Relaxed structures: MgHf4Zn5

Films of MgHf4Zn5 with (110) faces were cut to different thicknesses. Each has the bulk's composition, and bare surfaces. The in-plane lattice was held at the bulk's, and all atoms relaxed.

MgHf4Zn5 (P4/mmm), relaxed in PBEsol:
{"group": "P4/mmm", "cell": {"a": 3.235, "c": 16.477}, "sites": [["Hf", "2g", 0, 0, 0.1977], ["Hf", "2g", 0, 0, 0.4002], ["Mg", "1a", 0, 0, 0], ["Zn", "1d", 0.5, 0.5, 0.5], ["Zn", "2h", 0.5, 0.5, 0.0987], ["Zn", "2h", 0.5, 0.5, 0.3009]]}

The (110) surface of MgHf4Zn5 (P4/mmm), 4.6 Å film, relaxed in r2SCAN:
20
Lattice="16.5734 0 0 0 4.6057 0 0 0 15.2836" pbc="T T F"
Mg 0 2.303 6.195
Zn 5.137 0 6.384
Zn 11.436 0 6.384
Hf 6.692 2.303 6.399
Hf 9.882 2.303 6.399
Zn 8.287 0 6.507
Hf 3.506 2.303 6.574
Hf 13.068 2.303 6.574
Zn 1.645 0 6.684
Zn 14.928 0 6.684
Zn 1.645 2.303 8.6
Zn 14.928 2.303 8.6
Hf 3.506 0 8.709
Hf 13.068 0 8.709
Zn 8.287 2.303 8.777
Hf 6.692 0 8.885
Hf 9.882 0 8.885
Zn 5.137 2.303 8.9
Zn 11.436 2.303 8.9
Mg 0 0 9.088

The (110) surface of MgHf4Zn5 (P4/mmm), 4.6 Å film, relaxed in PBEsol:
20
Lattice="16.48 0 0 0 4.5743 0 0 0 15.2836" pbc="T T F"
Mg 0 2.287 6.075
Zn 8.24 0 6.342
Zn 5.107 0 6.469
Zn 11.373 0 6.469
Hf 6.731 2.287 6.479
Hf 9.749 2.287 6.479
Hf 3.376 2.287 6.647
Hf 13.104 2.287 6.647
Zn 1.514 0 6.651
Zn 14.966 0 6.651
Hf 3.376 0 8.636
Hf 13.104 0 8.636
Zn 1.514 2.287 8.633
Zn 14.966 2.287 8.633
Hf 6.731 0 8.805
Hf 9.749 0 8.805
Zn 5.107 2.287 8.815
Zn 11.373 2.287 8.815
Zn 8.24 2.287 8.942
Mg 0 0 9.208

The (110) surface of MgHf4Zn5 (P4/mmm), 6.9 Å film, relaxed in r2SCAN:
30
Lattice="16.5734 0 0 0 4.6057 0 0 0 17.5673" pbc="T T F"
Mg 0 2.303 6.275
Zn 5.047 0 6.351
Zn 8.287 0 6.37
Zn 11.526 0 6.351
Hf 6.673 2.303 6.442
Hf 9.9 2.303 6.442
Zn 1.721 0 6.497
Zn 14.852 0 6.497
Hf 3.425 2.303 6.661
Hf 13.148 2.303 6.661
Mg 0 0 8.784
Hf 3.327 0 8.784
Hf 6.671 0 8.784
Hf 9.903 0 8.784
Hf 13.246 0 8.784
Zn 1.545 2.303 8.784
Zn 5.148 2.303 8.784
Zn 8.287 2.303 8.784
Zn 11.425 2.303 8.784
Zn 15.028 2.303 8.784
Hf 3.425 2.303 10.907
Hf 13.148 2.303 10.907
Zn 1.721 0 11.07
Zn 14.852 0 11.07
Hf 6.673 2.303 11.125
Hf 9.9 2.303 11.125
Zn 5.047 0 11.216
Zn 8.287 0 11.198
Zn 11.526 0 11.216
Mg 0 2.303 11.293

The (110) surface of MgHf4Zn5 (P4/mmm), 6.9 Å film, relaxed in PBEsol:
30
Lattice="16.48 0 0 0 4.5743 0 0 0 17.5673" pbc="T T F"
Mg 0 2.287 6.266
Zn 5.013 0 6.367
Zn 8.24 0 6.364
Zn 11.467 0 6.367
Zn 1.716 0 6.497
Zn 14.764 0 6.497
Hf 6.634 2.287 6.496
Hf 9.846 2.287 6.496
Hf 3.394 2.287 6.678
Hf 13.086 2.287 6.678
Mg 0 0 8.784
Hf 3.309 0 8.784
Hf 6.638 0 8.784
Hf 9.842 0 8.784
Hf 13.171 0 8.784
Zn 1.531 2.287 8.784
Zn 5.101 2.287 8.784
Zn 8.24 2.287 8.784
Zn 11.379 2.287 8.784
Zn 14.949 2.287 8.784
Hf 3.394 2.287 10.89
Hf 13.086 2.287 10.89
Zn 1.716 0 11.071
Zn 14.764 0 11.071
Hf 6.634 2.287 11.071
Hf 9.846 2.287 11.071
Zn 5.013 0 11.2
Zn 8.24 0 11.203
Zn 11.467 0 11.2
Mg 0 2.287 11.301

The (110) surface of MgHf4Zn5 (P4/mmm), 9.1 Å film, relaxed in r2SCAN:
40
Lattice="16.5734 0 0 0 4.6057 0 0 0 19.8509" pbc="T T F"
Zn 5.047 0 6.279
Zn 8.287 0 6.289
Zn 11.526 0 6.279
Mg 0 2.303 6.264
Hf 6.663 2.303 6.404
Hf 9.91 2.303 6.404
Zn 1.767 0 6.547
Zn 14.807 0 6.547
Hf 3.497 2.303 6.683
Hf 13.076 2.303 6.683
Hf 6.671 0 8.658
Hf 9.903 0 8.658
Zn 1.57 2.303 8.7
Zn 15.003 2.303 8.7
Mg 0 0 8.804
Hf 3.325 0 8.838
Hf 13.248 0 8.838
Zn 8.287 2.303 8.828
Zn 5.144 2.303 8.868
Zn 11.429 2.303 8.868
Zn 5.144 0 10.983
Zn 8.287 0 11.023
Zn 11.429 0 10.983
Mg 0 2.303 11.047
Hf 3.325 2.303 11.013
Hf 13.248 2.303 11.013
Zn 1.57 0 11.151
Zn 15.003 0 11.151
Hf 6.671 2.303 11.193
Hf 9.903 2.303 11.193
Hf 3.497 0 13.168
Hf 13.076 0 13.168
Zn 1.767 2.303 13.304
Zn 14.807 2.303 13.304
Hf 6.663 0 13.447
Hf 9.91 0 13.447
Mg 0 0 13.587
Zn 5.047 2.303 13.572
Zn 8.287 2.303 13.562
Zn 11.526 2.303 13.572

The (110) surface of MgHf4Zn5 (P4/mmm), 9.1 Å film, relaxed in PBEsol:
40
Lattice="16.48 0 0 0 4.5743 0 0 0 19.8509" pbc="T T F"
Zn 8.24 0 6.225
Zn 5.025 0 6.276
Zn 11.455 0 6.276
Mg 0 2.287 6.272
Zn 1.789 0 6.547
Zn 14.691 0 6.547
Hf 6.651 2.287 6.453
Hf 9.829 2.287 6.453
Hf 3.493 2.287 6.745
Hf 12.987 2.287 6.745
Hf 6.645 0 8.633
Hf 9.835 0 8.633
Zn 1.554 2.287 8.718
Zn 14.926 2.287 8.718
Mg 0 0 8.785
Hf 3.32 0 8.849
Hf 13.16 0 8.849
Zn 5.139 2.287 8.903
Zn 8.24 2.287 8.876
Zn 11.341 2.287 8.903
Zn 5.139 0 10.948
Zn 11.341 0 10.948
Zn 8.24 0 10.975
Hf 3.32 2.287 11.002
Hf 13.16 2.287 11.002
Zn 1.554 0 11.133
Zn 14.926 0 11.133
Mg 0 2.287 11.066
Hf 6.645 2.287 11.218
Hf 9.835 2.287 11.218
Hf 3.493 0 13.106
Hf 12.987 0 13.106
Zn 1.789 2.287 13.304
Zn 14.691 2.287 13.304
Hf 6.651 0 13.397
Hf 9.829 0 13.397
Mg 0 0 13.579
Zn 5.025 2.287 13.575
Zn 8.24 2.287 13.626
Zn 11.455 2.287 13.575
